Relaxed structures: Cr3C2

Biaxial strain was applied to Cr3C2 in the (001) plane. Positive strain is tensile. The atoms and the rest of the lattice relaxed, so that the only stress is the imposed one.

Cr3C2 (Cmcm), relaxed in HSE06:
{"group": "Cmcm", "cell": {"a": 2.772, "b": 9.142, "c": 6.76}, "sites": [["C", "4a", 0, 0, 0], ["C", "4c", 0, 0.254, 0.25], ["Cr", "4c", 0, 0.1004, 0.75], ["Cr", "8f", 0, 0.3572, 0.5687]]}

Cr3C2 (Cmcm), +1% biaxial strain in the (001) plane, relaxed in r2SCAN:
{"group": "Cmcm", "cell": {"a": 2.84, "b": 9.263, "c": 6.785}, "sites": [["C", "4a", 0, 0, 0], ["C", "4c", 0, 0.2573, 0.25], ["Cr", "4c", 0, 0.1007, 0.75], ["Cr", "8f", 0, 0.3575, 0.5703]]}

Cr3C2 (Cmcm), +1% biaxial strain in the (001) plane, relaxed in PBEsol:
{"group": "Cmcm", "cell": {"a": 2.817, "b": 9.202, "c": 6.775}, "sites": [["C", "4a", 0, 0, 0], ["C", "4c", 0, 0.2548, 0.75], ["Cr", "4c", 0, 0.1003, 0.25], ["Cr", "8f", 0, 0.3572, 0.0698]]}

Cr3C2 (Cmcm), +1% biaxial strain in the (001) plane, relaxed in HSE06:
{"group": "Cmcm", "cell": {"a": 2.8, "b": 9.234, "c": 6.712}, "sites": [["C", "4a", 0, 0, 0], ["C", "4c", 0, 0.2548, 0.25], ["Cr", "4c", 0, 0.1016, 0.75], ["Cr", "8f", 0, 0.3576, 0.5681]]}

Cr3C2 (Cmcm), +2% biaxial strain in the (001) plane, relaxed in r2SCAN:
{"group": "Cmcm", "cell": {"a": 2.868, "b": 9.355, "c": 6.736}, "sites": [["C", "4a", 0, 0, 0], ["C", "4c", 0, 0.258, 0.75], ["Cr", "4c", 0, 0.1018, 0.25], ["Cr", "8f", 0, 0.3579, 0.0699]]}

Cr3C2 (Cmcm), +2% biaxial strain in the (001) plane, relaxed in PBEsol:
{"group": "Cmcm", "cell": {"a": 2.845, "b": 9.293, "c": 6.725}, "sites": [["C", "4a", 0, 0, 0], ["C", "4c", 0, 0.2557, 0.75], ["Cr", "4c", 0, 0.1014, 0.25], ["Cr", "8f", 0, 0.3575, 0.0694]]}

Cr3C2 (Cmcm), +2% biaxial strain in the (001) plane, relaxed in HSE06:
{"group": "Cmcm", "cell": {"a": 2.827, "b": 9.325, "c": 6.665}, "sites": [["C", "4a", 0, 0, 0], ["C", "4c", 0, 0.2555, 0.25], ["Cr", "4c", 0, 0.1028, 0.75], ["Cr", "8f", 0, 0.3581, 0.5675]]}

Cr3C2 (Cmcm), +3% biaxial strain in the (001) plane, relaxed in r2SCAN:
{"group": "Cmcm", "cell": {"a": 2.896, "b": 9.446, "c": 6.688}, "sites": [["C", "4a", 0, 0, 0], ["C", "4c", 0, 0.2588, 0.25], ["Cr", "4c", 0, 0.1028, 0.75], ["Cr", "8f", 0, 0.3584, 0.5695]]}

Cr3C2 (Cmcm), +3% biaxial strain in the (001) plane, relaxed in PBEsol:
{"group": "Cmcm", "cell": {"a": 2.873, "b": 9.384, "c": 6.677}, "sites": [["C", "4a", 0, 0, 0], ["C", "4c", 0, 0.2565, 0.75], ["Cr", "4c", 0, 0.1024, 0.25], ["Cr", "8f", 0, 0.3578, 0.069]]}

Cr3C2 (Cmcm), +3% biaxial strain in the (001) plane, relaxed in HSE06:
{"group": "Cmcm", "cell": {"a": 2.855, "b": 9.417, "c": 6.62}, "sites": [["C", "4a", 0, 0, 0], ["C", "4c", 0, 0.2562, 0.75], ["Cr", "4c", 0, 0.1042, 0.25], ["Cr", "8f", 0, 0.3588, 0.0668]]}

Cr3C2 (Cmcm), +3% biaxial strain in the (001) plane, other dimensions held, relaxed in r2SCAN:
{"group": "Cmcm", "cell": {"a": 2.896, "b": 9.446, "c": 6.838}, "sites": [["C", "4a", 0, 0, 0], ["C", "4c", 0, 0.2588, 0.25], ["Cr", "4c", 0, 0.1027, 0.75], ["Cr", "8f", 0, 0.3588, 0.57]]}

Cr3C2 (Cmcm), +3% biaxial strain in the (001) plane, other dimensions held, relaxed in PBEsol:
{"group": "Cmcm", "cell": {"a": 2.873, "b": 9.384, "c": 6.829}, "sites": [["C", "4a", 0, 0, 0], ["C", "4c", 0, 0.2561, 0.75], ["Cr", "4c", 0, 0.1023, 0.25], ["Cr", "8f", 0, 0.3582, 0.0695]]}

Cr3C2 (Cmcm), +3% biaxial strain in the (001) plane, other dimensions held, relaxed in HSE06:
{"group": "Cmcm", "cell": {"a": 2.855, "b": 9.417, "c": 6.76}, "sites": [["C", "4a", 0, 0, 0], ["C", "4c", 0, 0.2561, 0.75], ["Cr", "4c", 0, 0.1041, 0.25], ["Cr", "8f", 0, 0.359, 0.0671]]}
